Relaxed structures: La9Co2NiBi3

A uniaxial stress strained La9Co2NiBi3 along [1-100]. Positive strain is tensile. Indices refer to the conventional cell of the ordered crystal (P-3m1). On the cubic axes of the simpler crystal in which Ni and Co aren't told apart, [1-100] is of the type <211>. The atoms and the rest of the lattice relaxed, so that the only stress is the imposed one.

La9Co2NiBi3 (P-3m1), -2.4% uniaxial strain along [1-100], relaxed in r2SCAN (VASP):
{"group": "C2/m", "cell": {"a": 12.785, "b": 7.672, "c": 9.321, "beta": 91.7}, "sites": [["Bi", "2a", 0, 0, 0], ["Bi", "4i", 0.1665, 0.5, 0.6664], ["Co", "4i", 0.1693, 0.5, 0.1676], ["La", "2b", 0, 0.5, 0], ["La", "4e", 0.25, 0.25, 0], ["La", "4i", 0.1668, 0, 0.6808], ["La", "8j", 0.0839, 0.2509, 0.3322], ["Ni", "2c", 0, 0, 0.5]]}

La9Co2NiBi3 (P-3m1), -2.4% uniaxial strain along [1-100], relaxed in PBEsol (VASP):
{"group": "C2/m", "cell": {"a": 12.592, "b": 7.528, "c": 9.179, "beta": 90.78}, "sites": [["Bi", "2c", 0, 0, 0.5], ["Bi", "4i", 0.1669, 0.5, 0.1652], ["Co", "4i", 0.167, 0.5, 0.6626], ["La", "2d", 0, 0.5, 0.5], ["La", "4f", 0.25, 0.25, 0.5], ["La", "4i", 0.1681, 0, 0.1718], ["La", "8j", 0.0835, 0.2519, 0.8301], ["Ni", "2a", 0, 0, 0]]}

La9Co2NiBi3 (P-3m1), -1.2% uniaxial strain along [1-100], relaxed in r2SCAN (VASP):
{"group": "C2/m", "cell": {"a": 12.941, "b": 7.61, "c": 9.295, "beta": 90.73}, "sites": [["Bi", "2a", 0, 0, 0], ["Bi", "4i", 0.1669, 0.5, 0.6652], ["Co", "4i", 0.1668, 0.5, 0.1649], ["La", "2b", 0, 0.5, 0], ["La", "4e", 0.25, 0.25, 0], ["La", "4i", 0.1678, 0, 0.673], ["La", "8j", 0.0831, 0.2511, 0.3285], ["Ni", "2c", 0, 0, 0.5]]}

La9Co2NiBi3 (P-3m1), -1.2% uniaxial strain along [1-100], relaxed in PBEsol (VASP):
{"group": "C2/m", "cell": {"a": 12.747, "b": 7.487, "c": 9.154, "beta": 90.4}, "sites": [["Bi", "2c", 0, 0, 0.5], ["Bi", "4i", 0.1668, 0.5, 0.1652], ["Co", "4i", 0.1668, 0.5, 0.6625], ["La", "2d", 0, 0.5, 0.5], ["La", "4f", 0.25, 0.25, 0.5], ["La", "4i", 0.1682, 0, 0.1707], ["La", "8j", 0.0838, 0.252, 0.8299], ["Ni", "2a", 0, 0, 0]]}

La9Co2NiBi3 (P-3m1), +1.2% uniaxial strain along [1-100], relaxed in r2SCAN (VASP):
{"group": "C2/m", "cell": {"a": 13.254, "b": 7.457, "c": 9.352, "beta": 90.37}, "sites": [["Bi", "2c", 0, 0, 0.5], ["Bi", "4i", 0.1575, 0.5, 0.1766], ["Co", "4i", 0.1763, 0.5, 0.6713], ["La", "2d", 0, 0.5, 0.5], ["La", "4f", 0.25, 0.25, 0.5], ["La", "4i", 0.1374, 0, 0.1973], ["La", "8j", 0.106, 0.2614, 0.8463], ["Ni", "2a", 0, 0, 0]]}

La9Co2NiBi3 (P-3m1), +1.2% uniaxial strain along [1-100], relaxed in PBEsol (VASP):
{"group": "C2/m", "cell": {"a": 13.056, "b": 7.411, "c": 9.104, "beta": 90.44}, "sites": [["Bi", "2b", 0, 0.5, 0], ["Bi", "4i", 0.1666, 0, 0.3347], ["Co", "4i", 0.1668, 0, 0.8371], ["La", "2a", 0, 0, 0], ["La", "4e", 0.25, 0.25, 0], ["La", "4i", 0.1676, 0.5, 0.33], ["La", "8j", 0.0846, 0.2476, 0.6699], ["Ni", "2d", 0, 0.5, 0.5]]}

La9Co2NiBi3 (P-3m1), +2.4% uniaxial strain along [1-100], relaxed in r2SCAN (VASP):
{"group": "C2/m", "cell": {"a": 13.411, "b": 7.424, "c": 9.312, "beta": 90.38}, "sites": [["Bi", "2b", 0, 0.5, 0], ["Bi", "4i", 0.1585, 0, 0.324], ["Co", "4i", 0.1759, 0, 0.8263], ["La", "2a", 0, 0, 0], ["La", "4e", 0.25, 0.25, 0], ["La", "4i", 0.1371, 0.5, 0.3057], ["La", "8j", 0.1072, 0.2386, 0.654], ["Ni", "2d", 0, 0.5, 0.5]]}

La9Co2NiBi3 (P-3m1), +2.4% uniaxial strain along [1-100], relaxed in PBEsol (VASP):
{"group": "C2/m", "cell": {"a": 13.212, "b": 7.375, "c": 9.079, "beta": 90.93}, "sites": [["Bi", "2b", 0, 0.5, 0], ["Bi", "4i", 0.1665, 0, 0.3345], ["Co", "4i", 0.1671, 0, 0.8365], ["La", "2a", 0, 0, 0], ["La", "4e", 0.25, 0.25, 0], ["La", "4i", 0.1668, 0.5, 0.3298], ["La", "8j", 0.0854, 0.2474, 0.6696], ["Ni", "2d", 0, 0.5, 0.5]]}

La9Co2NiBi3 (P-3m1), +2.4% uniaxial strain along [1-100], other dimensions held, relaxed in r2SCAN (VASP):
{"group": "C2/m", "cell": {"a": 13.412, "b": 7.562, "c": 9.277, "beta": 90.0}, "sites": [["Bi", "2c", 0, 0, 0.5], ["Bi", "4i", 0.1598, 0.5, 0.1754], ["Co", "4i", 0.175, 0.5, 0.6731], ["La", "2d", 0, 0.5, 0.5], ["La", "4f", 0.25, 0.25, 0.5], ["La", "4i", 0.1384, 0, 0.1929], ["La", "8j", 0.1063, 0.2617, 0.8456], ["Ni", "2a", 0, 0, 0]]}

La9Co2NiBi3 (P-3m1), +2.4% uniaxial strain along [1-100], other dimensions held, relaxed in PBEsol (VASP):
{"group": "C2/m", "cell": {"a": 13.211, "b": 7.449, "c": 9.129, "beta": 90.0}, "sites": [["Bi", "2c", 0, 0, 0.5], ["Bi", "4i", 0.1665, 0.5, 0.1655], ["Co", "4i", 0.1668, 0.5, 0.6636], ["La", "2d", 0, 0.5, 0.5], ["La", "4f", 0.25, 0.25, 0.5], ["La", "4i", 0.1675, 0, 0.1701], ["La", "8j", 0.0851, 0.252, 0.83], ["Ni", "2a", 0, 0, 0]]}
